Relaxed structures: Sn2ZnO2Cl2

In Sn2ZnO2Cl2, every Sn atom was replaced by Ge or Pb. Each began in the structure of Sn2ZnO2Cl2, and the atoms and the lattice relaxed within its symmetry.

Sn2ZnO2Cl2 (C2/m), relaxed in r2SCAN+rVV10 (VASP):
{"group": "C2/m", "cell": {"a": 11.729, "b": 3.563, "c": 7.815, "beta": 124.19}, "sites": [["Cl", "4i", 0.0759, 0.5, 0.2716], ["O", "4i", 0.188, 0, 0.0551], ["Sn", "4i", 0.1845, 0, 0.7695], ["Zn", "2a", 0, 0, 0]]}

Sn2ZnO2Cl2 (C2/m), relaxed in rev-vdW-DF2 (VASP):
{"group": "C2/m", "cell": {"a": 11.656, "b": 3.644, "c": 7.717, "beta": 123.64}, "sites": [["Cl", "4i", 0.0722, 0.5, 0.2784], ["O", "4i", 0.1881, 0, 0.0586], ["Sn", "4i", 0.184, 0, 0.7652], ["Zn", "2a", 0, 0, 0]]}

Ge2ZnO2Cl2 (C2/m), relaxed in rev-vdW-DF2 (VASP):
{"group": "C2/m", "cell": {"a": 11.667, "b": 3.451, "c": 7.469, "beta": 125.17}, "sites": [["Cl", "4i", 0.0733, 0.5, 0.2854], ["Ge", "4i", 0.1815, 0, 0.7814], ["O", "4i", 0.1966, 0, 0.062], ["Zn", "2a", 0, 0, 0]]}

Pb2ZnO2Cl2 (C2/m), relaxed in r2SCAN+rVV10 (VASP):
{"group": "C2/m", "cell": {"a": 11.497, "b": 3.79, "c": 7.49, "beta": 121.88}, "sites": [["Cl", "4i", 0.0622, 0.5, 0.2911], ["O", "4i", 0.1824, 0, 0.0634], ["Pb", "4i", 0.1868, 0, 0.7541], ["Zn", "2a", 0, 0, 0]]}

Pb2ZnO2Cl2 (C2/m), relaxed in rev-vdW-DF2 (VASP):
{"group": "C2/m", "cell": {"a": 11.494, "b": 3.846, "c": 7.468, "beta": 121.23}, "sites": [["Cl", "4i", 0.0604, 0.5, 0.2984], ["O", "4i", 0.1817, 0, 0.0643], ["Pb", "4i", 0.1888, 0, 0.7526], ["Zn", "2a", 0, 0, 0]]}

Pb2ZnO2Cl2 (C2/m), held on the lattice of Sn2ZnO2Cl2, relaxed in r2SCAN+rVV10 (VASP):
{"group": "C2/m", "cell": {"a": 11.731, "b": 3.563, "c": 7.817, "beta": 124.23}, "sites": [["Cl", "4i", 0.0748, 0.5, 0.2917], ["O", "4i", 0.1808, 0, 0.0564], ["Pb", "4i", 0.1789, 0, 0.7537], ["Zn", "2a", 0, 0, 0]]}

Pb2ZnO2Cl2 (C2/m), held on the lattice of Sn2ZnO2Cl2, relaxed in rev-vdW-DF2 (VASP):
{"group": "C2/m", "cell": {"a": 11.657, "b": 3.644, "c": 7.716, "beta": 123.63}, "sites": [["Cl", "4i", 0.0724, 0.5, 0.3012], ["O", "4i", 0.1807, 0, 0.059], ["Pb", "4i", 0.1801, 0, 0.7501], ["Zn", "2a", 0, 0, 0]]}
